Relaxed structures: Tl2Ga2S3Te

In Tl2Ga2S3Te, a fraction x of the Te atoms was replaced by Se. Every composition used one cell of 16 atoms with 2 of these sites, and the atoms and the lattice relaxed.

Tl2Ga2S3Te (Pm), relaxed in r2SCAN (VASP):
{"group": "Pm", "cell": {"a": 5.041, "b": 3.95, "c": 10.426, "beta": 91.36}, "sites": [["Ga", "1a", 0.8753, 0, 0.1401], ["Ga", "1b", 0.3846, 0.5, 0.3624], ["S", "1a", 0.1223, 0, 0.3313], ["S", "1a", 0.9371, 0, 0.6449], ["S", "1b", 0.6163, 0.5, 0.1735], ["Te", "1b", 0.4478, 0.5, 0.8578], ["Tl", "1a", 0.0226, 0, 0.8933], ["Tl", "1b", 0.5939, 0.5, 0.5968]]}

Tl2Ga2S3Te (Pm), relaxed in PBEsol (GPAW):
{"group": "Pm", "cell": {"a": 4.72, "b": 3.933, "c": 10.455, "beta": 91.13}, "sites": [["Ga", "1a", 0.8663, 0, 0.1396], ["Ga", "1b", 0.3737, 0.5, 0.3658], ["S", "1a", 0.0813, 0, 0.3432], ["S", "1a", 0.9807, 0, 0.6431], ["S", "1b", 0.5722, 0.5, 0.1629], ["Te", "1b", 0.481, 0.5, 0.8568], ["Tl", "1a", 0.0265, 0, 0.8947], ["Tl", "1b", 0.6183, 0.5, 0.5939]]}

Tl2Ga2S3Te (Pm), relaxed in HSE06 (VASP) (doubtful: it relaxed to a cell whose proportions differ from the given one's by over 8%):
{"group": "Pm", "cell": {"a": 5.458, "b": 3.945, "c": 10.168, "beta": 91.77}, "sites": [["Ga", "1a", 0.8879, 0, 0.1385], ["Ga", "1b", 0.3987, 0.5, 0.3583], ["S", "1a", 0.1667, 0, 0.3172], ["S", "1a", 0.8836, 0, 0.6456], ["S", "1b", 0.6659, 0.5, 0.1852], ["Te", "1b", 0.4059, 0.5, 0.8635], ["Tl", "1a", 0.0218, 0, 0.888], ["Tl", "1b", 0.5695, 0.5, 0.6037]]}

Tl4Ga4S6TeSe (Cm), relaxed in PBEsol (GPAW):
{"group": "Cm", "cell": {"a": 9.295, "b": 7.795, "c": 11.312, "beta": 113.55}, "sites": [["Ga", "2a", 0.2474, 0, 0.3636], ["Ga", "2a", 0.2503, 0.5, 0.3702], ["Ga", "4b", 0.3856, 0.2504, 0.1365], ["S", "2a", 0.0472, 0, 0.1574], ["S", "2a", 0.0491, 0.5, 0.1632], ["S", "4b", 0.08, 0.2526, 0.6439], ["S", "4b", 0.387, 0.2501, 0.3439], ["Se", "2a", 0.4378, 0.5, 0.856], ["Te", "2a", 0.4322, 0, 0.857], ["Tl", "2a", 0.2355, 0, 0.591], ["Tl", "2a", 0.2521, 0.5, 0.6043], ["Tl", "4b", 0.1716, 0.2422, 0.8943]]}

Tl4Ga4S6TeSe (Cm), relaxed in HSE06 (VASP) (doubtful: it relaxed to a cell whose proportions differ from the given one's by over 8%):
{"group": "Cm", "cell": {"a": 10.529, "b": 7.802, "c": 11.366, "beta": 116.38}, "sites": [["Ga", "2a", 0.2324, 0, 0.3582], ["Ga", "2a", 0.2389, 0.5, 0.3652], ["Ga", "4b", 0.3771, 0.2491, 0.1369], ["S", "2a", 0.0166, 0, 0.1716], ["S", "2a", 0.0199, 0.5, 0.1823], ["S", "4b", 0.1218, 0.254, 0.6476], ["S", "4b", 0.3409, 0.2497, 0.3248], ["Se", "2a", 0.4749, 0.5, 0.8541], ["Te", "2a", 0.4634, 0, 0.8616], ["Tl", "2a", 0.2563, 0, 0.5989], ["Tl", "2a", 0.2702, 0.5, 0.6093], ["Tl", "4b", 0.1739, 0.2446, 0.89]]}

Tl2Ga2S3Se (Pm), relaxed in r2SCAN (VASP):
{"group": "Pm", "cell": {"a": 4.813, "b": 3.871, "c": 10.299, "beta": 90.49}, "sites": [["Ga", "1a", 0.8694, 0, 0.1347], ["Ga", "1b", 0.3727, 0.5, 0.3659], ["S", "1a", 0.0917, 0, 0.3361], ["S", "1a", 0.958, 0, 0.6472], ["S", "1b", 0.5889, 0.5, 0.1656], ["Se", "1b", 0.4646, 0.5, 0.8545], ["Tl", "1a", 0.0642, 0, 0.8935], ["Tl", "1b", 0.5905, 0.5, 0.6024]]}

Tl2Ga2S3Se (Pm), relaxed in PBEsol (GPAW):
{"group": "Pm", "cell": {"a": 4.533, "b": 3.869, "c": 10.307, "beta": 90.37}, "sites": [["Ga", "1a", 0.8646, 0, 0.1336], ["Ga", "1b", 0.3667, 0.5, 0.368], ["S", "1a", 0.0573, 0, 0.3448], ["S", "1a", 0.9918, 0, 0.6444], ["S", "1b", 0.5541, 0.5, 0.1573], ["Se", "1b", 0.4957, 0.5, 0.8567], ["Tl", "1a", 0.0686, 0, 0.8932], ["Tl", "1b", 0.6013, 0.5, 0.602]]}

Tl2Ga2S3Se (Pm), relaxed in HSE06 (VASP):
{"group": "Pm", "cell": {"a": 4.973, "b": 3.866, "c": 10.206, "beta": 90.66}, "sites": [["Ga", "1a", 0.3783, 0, 0.3654], ["Ga", "1b", 0.8735, 0.5, 0.1342], ["S", "1a", 0.6069, 0, 0.1686], ["S", "1b", 0.1098, 0.5, 0.3322], ["S", "1b", 0.935, 0.5, 0.6488], ["Se", "1a", 0.4444, 0, 0.8542], ["Tl", "1a", 0.5871, 0, 0.6046], ["Tl", "1b", 0.065, 0.5, 0.892]]}
